Cd5Al3 (Amm2)

The starting structure is that of Cd (P6_3/mmc), with 3/8 of the Cd replaced by Al in one ordered arrangement.

How was it computed?
The geometry is from PBEsol (GPAW, 550 eV cutoff) under symmetry constraints. Values from the machine-learned potential PET-OMat-S follow a separate relaxation.

Computing times, on virtual CPUs of a shared server
Method | k-points | One run
PBEsol (GPAW) | 7×8×8 | 4.5 min on 2 CPUs
PET-OMat-S | n/a | under 1 s on 1 CPU
One run is the wall time to compute the 8-atom cell from scratch, at fixed geometry with those k-points, plus any analysis of its bands, orbitals and charges, which differs between methods.

A machine-learned potential finds that this structure, once disturbed, distorts and gains at least 12 meV per atom. The relaxed crystal lies within 0.1 Å of the higher symmetry Cmmm. In a test of crystals so near a higher symmetry, about one in twenty had stopped over 1 meV per atom short of its minimum. The density of states is a broadened average over interpolated bands, and can be 20% or more from the value at the Fermi level itself. The k-mesh alone can make changes of about 3% in the density of states, so its trend here is hardly resolved.

Where are the atoms?
The crystal is orthorhombic (Amm2). Its primitive cell in extended XYZ format, in Å:
8
Lattice="0 5.1855 0 -2.8392 0 5.4217 2.8392 0 5.4217" pbc="T T T"
Al 0 0 1.337
Al 1.477 2.593 6.798
Al -1.477 2.593 6.798
Cd 0 2.593 4.202
Cd 1.419 0 4.042
Cd -1.419 0 4.042
Cd 0 2.593 9.4
Cd 0 0 6.755

What does the calculation predict?
Property | Method and value
Formation energy (eV/atom) | PBEsol gives 0.130, PET-OMat-S gives 0.132
Volume per atom (Å³) | PBEsol gives 19.96, PET-OMat-S gives 21.34
Density of states at E_F (states/eV per atom) | PBEsol gives 0.37

It has no band gap in PBEsol.

What is known of its stability?
At 0 K, PET-OMat-S finds almost no stiffness against one strain. In PBEsol it is unstable against its elements.